Relaxed structures: MnNi5P

In MnNi5P, one Ni atom in 20 (11-fold site) was replaced by Cu or Pt. All runs used one cell of 28 atoms, in which the atoms and the lattice relaxed.

MnNi5P (P4/mmm), spin-polarized, relaxed in HSE06 (doubtful):
{"group": "P4/mmm", "cell": {"a": 3.608, "c": 6.279}, "sites": [["Mn", "1a", 0, 0, 0], ["Ni", "1c", 0.5, 0.5, 0], ["Ni", "4i", 0, 0.5, 0.2912], ["P", "1d", 0.5, 0.5, 0.5]]}

Cu substituting for Ni (11-fold site) in MnNi5P (P4/mmm), 1 in 20, spin-polarized, relaxed in r2SCAN:
28
Lattice="0 7.1215 0 -7.1717 0 0 3.5859 3.5608 6.2634" pbc="T T T"
Mn -3.586 0.002 0
Mn -3.586 3.559 0
Ni -5.367 5.341 0.005
Ni -1.805 5.341 0.005
Ni -3.586 1.78 1.813
Cu 0 1.78 1.78
Ni -5.378 3.55 1.824
Ni -1.794 3.55 1.824
Ni -3.586 5.341 1.826
Ni 0 5.341 1.817
Ni -5.378 7.133 1.824
Ni -1.794 7.133 1.824
P -1.791 5.341 3.127
P 1.791 5.341 3.127
P -5.332 8.902 3.165
P -1.839 8.902 3.165
Ni -1.787 3.565 4.448
Ni 1.787 3.565 4.448
Ni -3.586 5.341 4.439
Ni 0 5.341 4.439
Ni -1.787 7.117 4.448
Ni 1.787 7.117 4.448
Ni 0 8.902 4.422
Ni -3.586 8.902 4.47
Mn -3.586 7.141 6.245
Mn -3.586 10.663 6.245
Ni -1.795 5.341 6.257
Ni 1.795 5.341 6.257

Cu substituting for Ni (11-fold site) in MnNi5P (P4/mmm), 1 in 20, spin-polarized, relaxed in PBEsol:
28
Lattice="0 7.093 0 -7.1348 0 0 3.5674 3.5465 6.1962" pbc="T T T"
Mn -3.567 0.001 0
Mn -3.567 3.546 0
Ni -5.34 5.32 0.005
Ni -1.795 5.32 0.005
Ni -3.567 1.773 1.777
Cu 0 1.773 1.753
Ni -5.35 3.537 1.788
Ni -1.784 3.537 1.788
Ni -3.567 5.32 1.789
Ni 0 5.32 1.781
Ni -5.35 7.102 1.788
Ni -1.784 7.102 1.788
P -1.782 5.32 3.094
P 1.782 5.32 3.094
P -5.307 8.866 3.129
P -1.828 8.866 3.129
Ni -1.778 3.55 4.415
Ni 1.778 3.55 4.415
Ni -3.567 5.32 4.407
Ni 0 5.32 4.408
Ni -1.778 7.089 4.415
Ni 1.778 7.089 4.415
Ni -3.567 8.866 4.439
Ni 0 8.866 4.392
Ni -1.784 5.32 6.189
Ni 1.784 5.32 6.189
Mn -3.567 7.112 6.177
Mn -3.567 10.62 6.177

Cu substituting for Ni (11-fold site) in MnNi5P (P4/mmm), 1 in 20, spin-polarized, relaxed in HSE06 (doubtful):
28
Lattice="0 7.1851 0 -7.2559 0 0 3.6279 3.5925 6.3077" pbc="T T T"
Ni -5.44 5.389 0
Ni -1.815 5.389 0
Ni -3.628 1.796 1.802
Cu 0 1.796 1.812
Ni -5.439 3.593 1.864
Ni -1.817 3.593 1.864
Ni -3.628 5.389 1.897
Ni 0 5.389 1.868
Ni -5.439 7.185 1.864
Ni -1.817 7.185 1.864
P -1.816 5.389 3.172
P 1.816 5.389 3.172
P -5.375 8.981 3.162
P -1.881 8.981 3.162
Ni 0 8.981 4.415
Ni -1.81 3.591 4.458
Ni 1.81 3.591 4.458
Ni -3.628 5.389 4.493
Ni 0 5.389 4.46
Ni -1.81 7.187 4.458
Ni 1.81 7.187 4.458
Ni -3.628 8.981 4.451
Ni -1.807 5.389 6.296
Ni 1.807 5.389 6.296
Mn -3.628 7.227 6.288
Mn 0 7.215 6.302
Mn -3.628 10.736 6.288
Mn 0 10.747 6.302

Pt substituting for Ni (11-fold site) in MnNi5P (P4/mmm), 1 in 20, spin-polarized, relaxed in r2SCAN:
28
Lattice="0 7.1348 0 -7.222 0 0 3.611 3.5674 6.2898" pbc="T T T"
Ni -5.401 5.351 0.003
Ni -1.821 5.351 0.003
Ni -3.611 1.784 1.83
Pt 0 1.784 1.798
Ni -5.367 3.588 1.828
Ni -1.855 3.588 1.828
Ni -3.611 5.351 1.828
Ni 0 5.351 1.835
Ni -5.367 7.114 1.828
Ni -1.855 7.114 1.828
P -5.414 5.351 3.148
P -1.808 5.351 3.148
P -5.356 8.919 3.194
P -1.867 8.919 3.194
Ni 0 5.351 4.442
Ni -1.804 3.571 4.467
Ni 1.804 3.571 4.467
Ni -3.611 5.351 4.46
Ni -1.804 7.131 4.467
Ni 1.804 7.131 4.467
Ni -3.611 8.919 4.495
Ni 0 8.919 4.476
Mn 0 3.565 6.28
Ni -1.766 5.351 6.253
Ni 1.766 5.351 6.253
Mn 0 7.137 6.28
Mn -3.611 7.17 6.268
Mn -3.611 10.667 6.268

Pt substituting for Ni (11-fold site) in MnNi5P (P4/mmm), 1 in 20, spin-polarized, relaxed in PBEsol:
28
Lattice="0 7.1084 0 -7.185 0 0 3.5925 3.5542 6.2132" pbc="T T T"
Ni -5.375 5.331 0.002
Ni -1.81 5.331 0.002
Ni -3.592 1.777 1.79
Pt 0 1.777 1.767
Ni -5.341 3.573 1.79
Ni -1.844 3.573 1.79
Ni -3.592 5.331 1.79
Ni 0 5.331 1.795
Ni -5.341 7.09 1.79
Ni -1.844 7.09 1.79
P -5.385 5.331 3.108
P -1.8 5.331 3.108
P -5.327 8.885 3.155
P -1.858 8.885 3.155
Ni -1.795 3.558 4.428
Ni 1.795 3.558 4.428
Ni -3.592 5.331 4.423
Ni 0 5.331 4.401
Ni -1.795 7.105 4.428
Ni 1.795 7.105 4.428
Ni 0 8.885 4.436
Ni -3.592 8.885 4.459
Mn 0 3.551 6.203
Ni -1.753 5.331 6.179
Ni 1.753 5.331 6.179
Mn -3.592 7.142 6.193
Mn 0 7.111 6.203
Mn -3.592 10.629 6.193

Pt substituting for Ni (11-fold site) in MnNi5P (P4/mmm), 1 in 20, spin-polarized, relaxed in HSE06 (doubtful):
28
Lattice="0 7.1413 0 -7.3224 0 0 3.6612 3.5707 6.3593" pbc="T T T"
Ni -5.476 5.356 0.002
Ni -1.847 5.356 0.002
Ni -3.661 1.785 1.879
Pt 0 1.785 1.855
Ni -5.442 3.594 1.86
Ni -1.881 3.594 1.86
Ni -3.661 5.356 1.877
Ni 0 5.356 1.895
Ni -5.442 7.118 1.86
Ni -1.881 7.118 1.86
P -1.835 5.356 3.188
P 1.835 5.356 3.188
P -5.427 8.927 3.22
P -1.896 8.927 3.22
Ni -1.834 3.572 4.504
Ni 1.834 3.572 4.504
Ni -3.661 5.356 4.476
Ni 0 5.356 4.463
Ni -1.834 7.14 4.504
Ni 1.834 7.14 4.504
Ni -3.661 8.927 4.502
Ni 0 8.927 4.495
Mn 0 3.57 6.345
Ni -1.804 5.356 6.328
Ni 1.804 5.356 6.328
Mn 0 7.142 6.345
Mn -3.661 7.175 6.341
Mn -3.661 10.678 6.341
